Computed properties of NaLi2AgI4 (Ama2)

This crystal was modelled from NaLi2AgI4 (I-42m) by rearranging the Li and Ag atoms into a pattern of space group Ama2.

We optimised the atoms and lattice with plane-wave HSE06 in our DFT code, keeping the symmetry. For comparison we relaxed it with r2SCAN (our DFT code) and the machine-learned potential PET-MAD-S 1.6+D3(BJ).

Computing times, on virtual CPUs of a shared AMD EPYC server
Method | k-points | One run
HSE06 (our DFT code) | 3×3×3 | 3.3 min on 4 CPUs
r2SCAN (our DFT code) | 3×3×3 | 94 s on 2 CPUs
r2SCAN+D3(BJ)-ATM (our DFT code) | 3×3×3 | 55 s on 1 CPU
HSEsol (our DFT code) | 2×2×2 | 82 s on 2 CPUs
PET-MAD-S 1.6+D3(BJ) | n/a | under 1 s on 1 CPU
One run is the wall time to compute the 16-atom cell from scratch, at fixed geometry with those k-points, plus any analysis of its bands, orbitals and charges, which differs between methods.

Spin-orbit coupling is left out of the properties listed below, though the crystal holds I. The formation energy's elemental references include the I2 molecule.

Property | HSE06 | r2SCAN | PET-MAD-S 1.6+D3(BJ)
Band gap (eV) | 3.89 | 3.29 | n/a
Formation energy (eV/atom) | −1.187 | −1.237 | −1.288
Volume per atom (Å³) | 36.41 | 36.12 | 34.65
Bulk modulus (GPa) | n/a | n/a | 18
Harmonic-mean electron mass (m_e) | n/a | 0.311 | n/a

In HSE06 the gap is direct in this ordered cell. OFR2 in the program VASP has no result, as it failed a test of convergence.

At 0 K, PBEsol in our DFT code finds no imaginary vibration at the zone centre.

data_NaLi2AgI4
_symmetry_space_group_name_H-M 'Ama2'
_symmetry_Int_Tables_number 40
_cell_length_a 9.462
_cell_length_b 9.422
_cell_length_c 13.069
_cell_angle_alpha 90
_cell_angle_beta 90
_cell_angle_gamma 90
loop_
_atom_site_label
_atom_site_fract_x
_atom_site_fract_y
_atom_site_fract_z
Li1 0 0 0.5006
Ag1 0 0 0.9997
Na1 0.25 0.2444 0.7508
Li2 0.25 0.252 0.2499
I1 0.25 0.48 0.1154
I2 0.25 0.0167 0.1235
I3 0.0189 0.2448 0.3801